Relaxed structures: Hf2TiSe4Te2

In Hf2TiSe4Te2, every Ti atom was replaced by V, Zr or Sn. Each began in the structure of Hf2TiSe4Te2, and the atoms and the lattice relaxed within its symmetry.

Hf2VSe4Te2 (P3m1), spin-polarized, relaxed in r2SCAN+D3(BJ):
{"group": "P3m1", "cell": {"a": 3.737, "c": 19.085}, "sites": [["Hf", "1a", 0, 0, 0.3309], ["Hf", "1a", 0, 0, 0.6813], ["Se", "1b", "1/3", "2/3", 0.4131], ["Se", "1b", "1/3", "2/3", 0.7606], ["Se", "1c", "2/3", "1/3", 0.2491], ["Se", "1c", "2/3", "1/3", 0.9188], ["Te", "1b", "1/3", "2/3", 0.078], ["Te", "1c", "2/3", "1/3", 0.5825], ["V", "1a", 0, 0, 0.9858]]}

Hf2ZrSe4Te2 (P3m1), relaxed in r2SCAN+D3(BJ):
{"group": "P3m1", "cell": {"a": 3.826, "c": 19.27}, "sites": [["Hf", "1a", 0, 0, 0.3336], ["Hf", "1a", 0, 0, 0.6764], ["Se", "1b", "1/3", "2/3", 0.4128], ["Se", "1b", "1/3", "2/3", 0.7531], ["Se", "1c", "2/3", "1/3", 0.2544], ["Se", "1c", "2/3", "1/3", 0.9119], ["Te", "1b", "1/3", "2/3", 0.0874], ["Te", "1c", "2/3", "1/3", 0.5807], ["Zr", "1a", 0, 0, 0.9898]]}

Hf2SnSe4Te2 (P3m1), held on the lattice of Hf2TiSe4Te2, relaxed in r2SCAN+D3(BJ):
{"group": "P3m1", "cell": {"a": 3.756, "c": 19.151}, "sites": [["Hf", "1a", 0, 0, 0.3353], ["Hf", "1a", 0, 0, 0.6753], ["Se", "1b", "1/3", "2/3", 0.4162], ["Se", "1b", "1/3", "2/3", 0.754], ["Se", "1c", "2/3", "1/3", 0.2541], ["Se", "1c", "2/3", "1/3", 0.9075], ["Sn", "1a", 0, 0, 0.9904], ["Te", "1b", "1/3", "2/3", 0.0893], ["Te", "1c", "2/3", "1/3", 0.5779]]}

Hf2SnSe4Te2 (P3m1), held on the lattice of Hf2TiSe4Te2, relaxed in rVV10:
{"group": "P3m1", "cell": {"a": 3.797, "c": 19.188}, "sites": [["Hf", "1a", 0, 0, 0.3362], ["Hf", "1a", 0, 0, 0.675], ["Se", "1b", "1/3", "2/3", 0.4186], ["Se", "1b", "1/3", "2/3", 0.7551], ["Se", "1c", "2/3", "1/3", 0.2536], ["Se", "1c", "2/3", "1/3", 0.9038], ["Sn", "1a", 0, 0, 0.9891], ["Te", "1b", "1/3", "2/3", 0.0928], ["Te", "1c", "2/3", "1/3", 0.5759]]}
